Relaxed structures: GaAs

Films of GaAs with (11-20) faces were cut to different thicknesses. Each has the bulk's composition, and bare surfaces. The in-plane lattice was held at the bulk's, and all atoms relaxed.

The (11-20) surface of GaAs (P63mc), 4.1 Å film, relaxed in r2SCAN (VASP):
8
Lattice="6.5875 0 0 0 6.9172 0 0 0 15.0333" pbc="T T F"
As 4.244 1.077 6.306
As 0.95 5.841 6.306
Ga 6.467 0.885 7.205
Ga 3.174 6.032 7.205
Ga 3.174 2.574 7.828
Ga 6.467 4.343 7.828
As 0.95 2.382 8.727
As 4.244 4.535 8.727

The (11-20) surface of GaAs (P63mc), 6.1 Å film, relaxed in r2SCAN (VASP):
12
Lattice="6.5875 0 0 0 6.9172 0 0 0 17.0666" pbc="T T F"
As 4.153 1.299 6.324
As 0.859 5.619 6.324
Ga 6.437 0.808 6.911
Ga 3.143 6.109 6.911
Ga 3.439 2.208 8.533
As 0.929 2.321 8.533
As 4.223 4.596 8.533
Ga 0.145 4.709 8.533
Ga 6.437 0.808 10.156
Ga 3.143 6.109 10.156
As 4.153 1.299 10.743
As 0.859 5.619 10.743

The (11-20) surface of GaAs (P63mc), 8.1 Å film, relaxed in r2SCAN (VASP):
16
Lattice="6.5875 0 0 0 6.9172 0 0 0 19.0999" pbc="T T F"
As 4.143 1.258 6.34
As 0.85 5.659 6.34
Ga 6.401 0.799 7.024
Ga 3.107 6.118 7.024
Ga 3.387 2.261 8.453
Ga 0.093 4.656 8.453
As 0.904 2.319 8.57
As 4.197 4.598 8.57
As 4.197 1.14 10.53
As 0.904 5.778 10.53
Ga 0.093 1.197 10.647
Ga 3.387 5.72 10.647
Ga 3.107 2.659 12.076
Ga 6.401 4.258 12.076
As 0.85 2.201 12.76
As 4.143 4.717 12.76

The (11-20) surface of GaAs (P63mc), 10.2 Å film, relaxed in r2SCAN (VASP):
20
Lattice="6.5875 0 0 0 6.9172 0 0 0 21.1331" pbc="T T F"
As 4.124 1.268 6.373
As 0.831 5.649 6.373
Ga 6.385 0.796 7.026
Ga 3.092 6.121 7.026
Ga 3.372 2.255 8.501
Ga 0.079 4.662 8.501
As 0.894 2.331 8.556
As 4.188 4.586 8.556
Ga 0.064 1.164 10.567
As 4.177 1.163 10.567
As 0.883 5.754 10.567
Ga 3.358 5.753 10.567
As 0.894 2.331 12.577
Ga 3.372 2.255 12.632
As 4.188 4.586 12.577
Ga 0.079 4.662 12.632
Ga 6.385 0.796 14.107
Ga 3.092 6.121 14.107
As 4.124 1.268 14.76
As 0.831 5.649 14.76

The (11-20) surface of GaAs (P63mc), 10.2 Å film, relaxed in PBE (GPAW):
20
Lattice="6.6978 0 0 0 7.043 0 0 0 21.1331" pbc="T T F"
As 4.189 1.293 6.295
As 0.84 5.75 6.295
Ga 6.486 0.803 6.981
Ga 3.137 6.24 6.981
Ga 3.433 2.287 8.464
As 0.91 2.377 8.522
As 4.259 4.666 8.522
Ga 0.084 4.756 8.464
Ga 0.073 1.188 10.567
As 4.251 1.181 10.567
As 0.902 5.862 10.567
Ga 3.422 5.855 10.567
As 0.91 2.377 12.611
As 4.259 4.666 12.611
Ga 3.433 2.287 12.669
Ga 0.084 4.756 12.669
Ga 6.486 0.803 14.152
Ga 3.137 6.24 14.152
As 4.189 1.293 14.838
As 0.84 5.75 14.838
